Relaxed structures: W3Pt

Biaxial strain was applied to W3Pt in the (001) plane. Positive strain is tensile. The atoms and the rest of the lattice relaxed, so that the only stress is the imposed one.

W3Pt (Pm-3n), relaxed in TM (VASP):
{"group": "Pm-3n", "cell": {"a": 5.002}, "sites": [["Pt", "2a", 0, 0, 0], ["W", "6c", 0, 0.5, 0.25]]}

W3Pt (Pm-3n), -1% biaxial strain in the (001) plane, relaxed in r2SCAN (VASP):
{"group": "P4_2/mmc", "cell": {"a": 4.964, "c": 5.043}, "sites": [["Pt", "2c", 0, 0.5, 0], ["W", "2e", 0, 0, 0.25], ["W", "4k", 0.2495, 0.5, 0.5]]}

W3Pt (Pm-3n), -1% biaxial strain in the (001) plane, relaxed in PBEsol (VASP):
{"group": "P4_2/mmc", "cell": {"a": 4.94, "c": 5.018}, "sites": [["Pt", "2c", 0, 0.5, 0], ["W", "2e", 0, 0, 0.25], ["W", "4k", 0.2495, 0.5, 0.5]]}

W3Pt (Pm-3n), -1% biaxial strain in the (001) plane, relaxed in TM (VASP):
{"group": "P4_2/mmc", "cell": {"a": 4.952, "c": 5.029}, "sites": [["Pt", "2c", 0, 0.5, 0], ["W", "2e", 0, 0, 0.25], ["W", "4k", 0.2495, 0.5, 0.5]]}

W3Pt (Pm-3n), +1% biaxial strain in the (001) plane, relaxed in r2SCAN (VASP):
{"group": "P4_2/mmc", "cell": {"a": 5.064, "c": 4.987}, "sites": [["Pt", "2c", 0, 0.5, 0], ["W", "2e", 0, 0, 0.25], ["W", "4k", 0.2506, 0.5, 0.5]]}

W3Pt (Pm-3n), +1% biaxial strain in the (001) plane, relaxed in PBEsol (VASP):
{"group": "P4_2/mmc", "cell": {"a": 5.04, "c": 4.963}, "sites": [["Pt", "2c", 0, 0.5, 0], ["W", "2e", 0, 0, 0.25], ["W", "4k", 0.2505, 0.5, 0.5]]}

W3Pt (Pm-3n), +1% biaxial strain in the (001) plane, relaxed in TM (VASP):
{"group": "P4_2/mmc", "cell": {"a": 5.052, "c": 4.976}, "sites": [["Pt", "2c", 0, 0.5, 0], ["W", "2e", 0, 0, 0.25], ["W", "4k", 0.2505, 0.5, 0.5]]}

W3Pt (Pm-3n), +2% biaxial strain in the (001) plane, relaxed in r2SCAN (VASP):
{"group": "P4_2/mmc", "cell": {"a": 5.114, "c": 4.961}, "sites": [["Pt", "2c", 0, 0.5, 0], ["W", "2e", 0, 0, 0.25], ["W", "4k", 0.2513, 0.5, 0.5]]}

W3Pt (Pm-3n), +2% biaxial strain in the (001) plane, relaxed in PBEsol (VASP):
{"group": "P4_2/mmc", "cell": {"a": 5.089, "c": 4.937}, "sites": [["Pt", "2c", 0, 0.5, 0], ["W", "2e", 0, 0, 0.25], ["W", "4k", 0.2511, 0.5, 0.5]]}

W3Pt (Pm-3n), +2% biaxial strain in the (001) plane, relaxed in TM (VASP):
{"group": "P4_2/mmc", "cell": {"a": 5.102, "c": 4.951}, "sites": [["Pt", "2c", 0, 0.5, 0], ["W", "2e", 0, 0, 0.25], ["W", "4k", 0.2512, 0.5, 0.5]]}

W3Pt (Pm-3n), +2% biaxial strain in the (001) plane, other dimensions held, relaxed in r2SCAN (VASP):
{"group": "P4_2/mmc", "cell": {"a": 5.114, "c": 5.014}, "sites": [["Pt", "2c", 0, 0.5, 0], ["W", "2e", 0, 0, 0.25], ["W", "4k", 0.2509, 0.5, 0.5]]}

W3Pt (Pm-3n), +2% biaxial strain in the (001) plane, other dimensions held, relaxed in TM (VASP):
{"group": "P4_2/mmc", "cell": {"a": 5.102, "c": 5.002}, "sites": [["Pt", "2c", 0, 0.5, 0], ["W", "2e", 0, 0, 0.25], ["W", "4k", 0.2508, 0.5, 0.5]]}
